Relaxed structures: CeTi2O6

Films of CeTi2O6 were cut with (11-20) or (10-11) faces. Each has the bulk's composition, and bare surfaces. The in-plane lattice was held at the bulk's, and all atoms relaxed.

The (10-11) surface of CeTi2O6 (P-31m), 13.0 Å film, relaxed in HSE06:
36
Lattice="5.0686 0 0 -2.5343 6.5277 0 0 0 25.1123" pbc="T T F"
O 2.249 1.312 6.53
O 2.876 4.004 6.787
O 4.631 0.502 7.306
Ti 3.582 2.358 7.28
O 0.303 2.94 7.677
Ce 1.342 4.932 7.788
Ti 1.159 1.141 7.944
O -0.595 5.989 8.554
O 2.817 2.192 8.875
O 2.184 4.969 9.774
O 0.486 1.085 9.943
Ti -1.262 5.952 10.363
O -0.34 4.16 10.652
Ce 3.856 2.113 10.953
O 2.89 0.063 11.156
Ti 1.253 4.86 11.47
O 1.986 3.103 11.849
O -2.175 5.753 12.095
O -0.36 2.041 13.017
O 0.548 4.691 13.263
Ti 1.281 2.934 13.643
O 2.178 1.203 13.956
Ce -1.322 5.681 14.159
O 2.874 3.633 14.461
Ti 3.796 1.842 14.75
O 4.582 0.181 15.169
O 0.35 2.825 15.339
O -0.283 5.602 16.238
O 3.129 1.805 16.558
Ti 3.91 0.126 17.169
Ce 1.193 2.862 17.324
O 2.231 4.854 17.436
O 0.438 0.764 17.806
Ti -1.048 5.436 17.832
O -0.342 3.79 18.325
O 0.286 6.482 18.582

The (10-11) surface of CeTi2O6 (P-31m), 13.0 Å film, relaxed in PBEsol:
36
Lattice="5.0703 0 0 -2.5352 6.5348 0 0 0 25.1123" pbc="T T F"
O 2.249 1.303 6.524
O 2.89 4 6.773
O 4.62 0.487 7.314
Ti 3.576 2.366 7.282
O 0.305 2.934 7.682
Ce 1.309 4.941 7.783
Ti 1.156 1.131 7.949
O -0.589 5.989 8.551
O 2.796 2.198 8.885
O 2.191 4.97 9.772
O 0.493 1.09 9.94
Ti -1.267 5.964 10.382
O -0.338 4.166 10.64
Ce 3.842 2.116 10.943
O 2.896 0.065 11.162
Ti 1.256 4.854 11.455
O 1.986 3.102 11.845
O -2.173 5.763 12.095
O -0.362 2.039 13.017
O 0.549 4.7 13.267
Ti 1.279 2.949 13.657
O 2.175 1.203 13.95
Ce -1.307 5.686 14.17
O 2.873 3.636 14.473
Ti 3.802 1.839 14.73
O 4.577 0.178 15.173
O 0.344 2.832 15.341
O -0.261 5.605 16.228
O 3.124 1.814 16.561
Ti 3.914 0.137 17.163
Ce 1.226 2.862 17.329
O 2.23 4.868 17.431
O 0.45 0.781 17.799
Ti -1.041 5.436 17.83
O -0.354 3.802 18.339
O 0.286 6.499 18.588

The (10-11) surface of CeTi2O6 (P-31m), 13.0 Å film, relaxed in r2SCAN:
36
Lattice="5.0913 0 0 -2.5456 6.561 0 0 0 25.1123" pbc="T T F"
O 2.27 1.308 6.507
O 2.917 4.017 6.757
O 4.658 0.498 7.292
Ti 3.603 2.376 7.261
O 0.314 2.945 7.666
Ce 1.322 4.965 7.753
Ti 1.174 1.138 7.931
O -0.593 6.016 8.539
O 2.824 2.203 8.865
O 2.193 4.993 9.757
O 0.501 1.09 9.93
Ti -1.275 5.984 10.369
O -0.342 4.182 10.636
Ce 3.862 2.116 10.945
O 2.898 0.056 11.158
Ti 1.258 4.867 11.446
O 1.99 3.117 11.845
O -2.191 5.787 12.084
O -0.355 2.047 13.028
O 0.556 4.716 13.267
Ti 1.288 2.967 13.666
O 2.193 1.217 13.954
Ce -1.316 5.718 14.167
O 2.888 3.652 14.477
Ti 3.821 1.849 14.743
O 4.591 0.182 15.182
O 0.353 2.84 15.355
O -0.278 5.63 16.247
O 3.139 1.818 16.574
Ti 3.918 0.135 17.182
Ce 1.224 2.869 17.359
O 2.232 4.888 17.446
O 0.434 0.775 17.82
Ti -1.058 5.457 17.851
O -0.371 3.817 18.355
O 0.276 6.525 18.605

The (10-11) surface of CeTi2O6 (P-31m), 13.0 Å film, relaxed in r2SCAN+rVV10:
36
Lattice="5.0833 0 0 -2.5416 6.5391 0 0 0 25.1123" pbc="T T F"
O 2.261 1.31 6.517
O 2.918 4.018 6.763
O 4.643 0.505 7.309
Ti 3.595 2.379 7.267
O 0.31 2.946 7.686
Ce 1.317 4.957 7.77
Ti 1.171 1.145 7.946
O -0.592 6.001 8.549
O 2.808 2.211 8.871
O 2.196 4.98 9.768
O 0.503 1.098 9.939
Ti -1.271 5.969 10.378
O -0.337 4.176 10.634
Ce 3.854 2.121 10.941
O 2.898 0.065 11.167
Ti 1.26 4.863 11.456
O 1.984 3.105 11.843
O -2.184 5.772 12.092
O -0.357 2.036 13.021
O 0.557 4.703 13.269
Ti 1.282 2.945 13.656
O 2.185 1.203 13.945
Ce -1.313 5.687 14.172
O 2.879 3.632 14.478
Ti 3.812 1.838 14.735
O 4.58 0.17 15.173
O 0.345 2.828 15.345
O -0.266 5.596 16.241
O 3.134 1.806 16.563
Ti 3.913 0.124 17.166
Ce 1.224 2.851 17.343
O 2.232 4.861 17.426
O 0.44 0.763 17.803
Ti -1.053 5.428 17.845
O -0.376 3.789 18.35
O 0.281 6.497 18.595
